Computed properties of Al3As2Sb (Cm)

This crystal was modelled from Ga3As2Sb (Cm; itself made from GaAs by substitution) by replacing Ga by Al.

We optimised the atoms and lattice with plane-wave PBE in VASP, keeping the symmetry. We then ran the hybrid PBE0 (VASP) and LDA (GPAW) on the result. For comparison we relaxed it with the machine-learned potential PET-OMAD-S.

Computing times, on virtual CPUs of a shared server
Method | k-points | One run
PBE (VASP) | 6×4×6 | not given
LDA (GPAW) | 6×4×6 | 12 min on 4 CPUs
PBE0 (VASP) | 3×2×3 | not given
PET-OMAD-S | n/a | under 1 s on 1 CPU
One run is the wall time to compute the 12-atom cell from scratch, at fixed geometry with those k-points, plus any analysis of its bands, orbitals and charges, which differs between methods.

The crystal is monoclinic (Cm). Its primitive cell in POSCAR format:
Al3As2Sb
1.0
0 4.1746 0
-7.2303 0 0
3.6024 -2.0873 10.2161
Al As Sb
6 4 2
Direct
0.9983 0.9851 0.9967
0.3347 0.0015 0.6695
0.6637 0.9819 0.3274
0.4948 0.5068 0.9895
0.8388 0.5045 0.6775
0.1698 0.5215 0.3396
0.3743 0.3738 0.7486
0.8752 0.8746 0.7503
0.2103 0.8831 0.4207
0.5399 0.87 0.0798
0.7096 0.3724 0.4193
0.0406 0.3749 0.0811

Property | Method and value
Band gap (eV) | PBE gives 0.63, PBE0 gives 2.07, LDA gives 0.50
Formation energy (eV/atom) | PBE gives −0.347, PET-OMAD-S gives −0.299
Volume per atom (Å³) | PBE gives 25.70, PET-OMAD-S gives 24.88
Bulk modulus (GPa) | PET-OMAD-S gives 60
Harmonic-mean electron mass (m_e) | PBE gives 0.096
Harmonic-mean hole mass (m_e) | PBE gives 0.21

In PBE the gap is direct; the valence edge is mainly Sb p; the conduction edge is mainly As s and Al s.

At 0 K, PET-OMAD-S finds no imaginary vibration in a supercell of 24 atoms.